Relaxed structures: PbZrO2Se

Hydrostatic pressure was applied to PbZrO2Se. The atoms and the lattice relaxed at each pressure.

PbZrO2Se (P4/mmm), at 3 GPa, relaxed in PBEsol (ABINIT):
{"group": "P4/mmm", "cell": {"a": 4.113, "c": 5.343}, "sites": [["O", "2e", 0, 0.5, 0.5], ["Pb", "1a", 0, 0, 0], ["Se", "1c", 0.5, 0.5, 0], ["Zr", "1d", 0.5, 0.5, 0.5]]}

PbZrO2Se (P4/mmm), at 6 GPa, relaxed in PBEsol (ABINIT):
{"group": "P4/mmm", "cell": {"a": 4.091, "c": 5.274}, "sites": [["O", "2e", 0, 0.5, 0.5], ["Pb", "1a", 0, 0, 0], ["Se", "1c", 0.5, 0.5, 0], ["Zr", "1d", 0.5, 0.5, 0.5]]}

PbZrO2Se (P4/mmm), at 12 GPa, relaxed in PBEsol (ABINIT):
{"group": "P4/mmm", "cell": {"a": 4.05, "c": 5.162}, "sites": [["O", "2e", 0, 0.5, 0.5], ["Pb", "1a", 0, 0, 0], ["Se", "1c", 0.5, 0.5, 0], ["Zr", "1d", 0.5, 0.5, 0.5]]}
